Relaxed structures: DyCo2Ge2

Films of DyCo2Ge2 with (100) faces were cut to different thicknesses. Each has the bulk's composition, and bare surfaces. The in-plane lattice was held at the bulk's, and all atoms relaxed.

DyCo2Ge2 (I4/mmm), spin-polarized, relaxed in PBEsol:
{"group": "I4/mmm", "cell": {"a": 3.909, "c": 9.983}, "sites": [["Co", "4d", 0, 0.5, 0.25], ["Dy", "2a", 0, 0, 0], ["Ge", "4e", 0, 0, 0.3723]]}

The (100) surface of DyCo2Ge2 (I4/mmm), 3.9 Å film, spin-polarized, relaxed in PBEsol:
10
Lattice="9.9834 0 0 0 3.9091 0 0 0 14.9546" pbc="T T F"
Ge 1.351 1.955 6.103
Ge 8.632 1.955 6.103
Co 2.376 0 6.843
Co 7.607 0 6.843
Dy 4.992 1.955 6.939
Dy 0 0 8.016
Co 2.615 1.955 8.112
Co 7.368 1.955 8.112
Ge 3.641 0 8.852
Ge 6.343 0 8.852
